Computed properties of UAs (P63/mmc)

UAs was modelled from UAs (Pm-3m) by relaxing it anew from the NiAs type structure.

How was it computed?
Structure relaxed by PBEsol in our DFT code. Also run on that structure: r2SCAN+SOC (VASP).

Computing times, on virtual CPUs of a shared AMD EPYC server
Method | k-points | One run
PBEsol (our DFT code) | 10×10×6 | 56 s on 1 CPU
mTASK (VASP) | 10×10×6 | not given
r2SCAN+SOC (VASP) | 10×10×6 | not given
r2SCAN (VASP) | 10×10×6 | not given
One run is the wall time to compute the 4-atom cell from scratch, at fixed geometry with those k-points, plus any analysis of its bands, orbitals and charges, which differs between methods.

In compounds of U, Np and Pu the orbital moment opposes the spin and is usually the larger, so a spin moment doesn't compare with a measured moment. Several 5f metals to which DFT gives moments, such as δ-Pu and UAl2, really have no magnetic order. Spin-orbit coupling is strong in a 5f shell, and a method leaves it out unless its name or settings say otherwise. PBEsol: Without a Hubbard U, the 5f levels lie too near the Fermi level, and PBEsol's volumes for magnetic 5f compounds are typically 4 to 5% below the measured ones. r2SCAN+SOC: A partly filled 5f shell can settle in one of several states, which need not be the lowest, nor the same in every cell. Bulk UAs (NiAs type) was computed with parallel spins. At its relaxed geometry under PBEsol, the lower of two antiparallel starts ends about 85 meV per magnetic atom higher, and no other order was tried.

Where are the atoms?
The crystal is hexagonal (P63/mmc). Its primitive cell in POSCAR format:
UAs
1.0
4.2088 0 0
-2.1044 3.6449 0
0 0 6.1139
U As
2 2
Direct
0 0 0
0 0 0.5
0.3333 0.6667 0.25
0.6667 0.3333 0.75

What is known of its stability?
At 0 K, PBEsol finds no imaginary vibration at the zone centre. In PBEsol another structure, of space group Fm-3m, lies 177 meV/atom lower.

What does the calculation predict?
Method | Formation energy (eV/atom) | Spin moment per atom (μB) | Volume per atom (Å³) | Bulk modulus (GPa)
PBEsol | −0.389 | 1.26 | 23.45 | 86
r2SCAN+SOC | n/a | 1.23 | n/a | n/a

It has no band gap in PBEsol, and the states at the Fermi level are mainly U f. The hybrid HSE06 in our DFT code has no result, as it relaxes the crystal to another structure. The hybrid HSE06 in the program VASP has no result, as it failed a test of convergence.